Zr6BSnSi (P-6)

Zr6BSnSi was built from Ti6BSnSi (P-6; itself made from Ti6BSi2 by substitution) by replacing Ti by Zr.

The geometry is from PBEsol (VASP, 520 eV cutoff) under symmetry constraints. Single-point runs followed with r2SCAN (GPAW). Values from the machine-learned potential PET-OMat-S and revPBE (Quantum ESPRESSO) follow a separate relaxation.

Computing times, on virtual CPUs of a shared server
Method | k-points | One run
PBEsol (VASP) | 5×5×9 | not given
revPBE (Quantum ESPRESSO) | 5×5×9 | 1.8 min on 6 CPUs
r2SCAN (GPAW) | 5×5×9 | not given
PET-OMat-S | n/a | under 1 s on 1 CPU
One run is the wall time to compute the 9-atom cell from scratch, at fixed geometry with those k-points, plus any analysis of its bands, orbitals and charges, which differs between methods.

The density of states is a broadened average over interpolated bands, and can be 20% or more from the value at the Fermi level itself.

The crystal is hexagonal (P-6). Its primitive cell in extended XYZ format, in Å:
9
Lattice="7.4416 0 0 -3.7208 6.4446 0 0 0 3.6044" pbc="T T T"
B 0 0 0
Si 0 4.296 1.802
Zr -1.965 6.413 1.802
Zr 2.815 4.94 1.802
Zr -0.85 1.536 1.802
Zr 0.736 6.323 0
Zr 1.387 2.646 0
Zr -2.123 3.92 0
Sn 3.721 2.148 1.802

At 0 K, PET-OMat-S finds no imaginary vibration in a supercell of 18 atoms.

Property | Method and value
Formation energy (eV/atom) | PBEsol gives −0.601, PET-OMat-S gives −0.538, revPBE gives −0.534
Volume per atom (Å³) | PBEsol gives 19.21, PET-OMat-S gives 19.79, revPBE gives 20.10
Bulk modulus (GPa) | PET-OMat-S gives 117
Density of states at E_F (states/eV per atom) | PBEsol gives 0.72, r2SCAN gives 0.60, revPBE gives 0.69

It has no band gap in PBEsol, and the states at the Fermi level are mainly Zr d.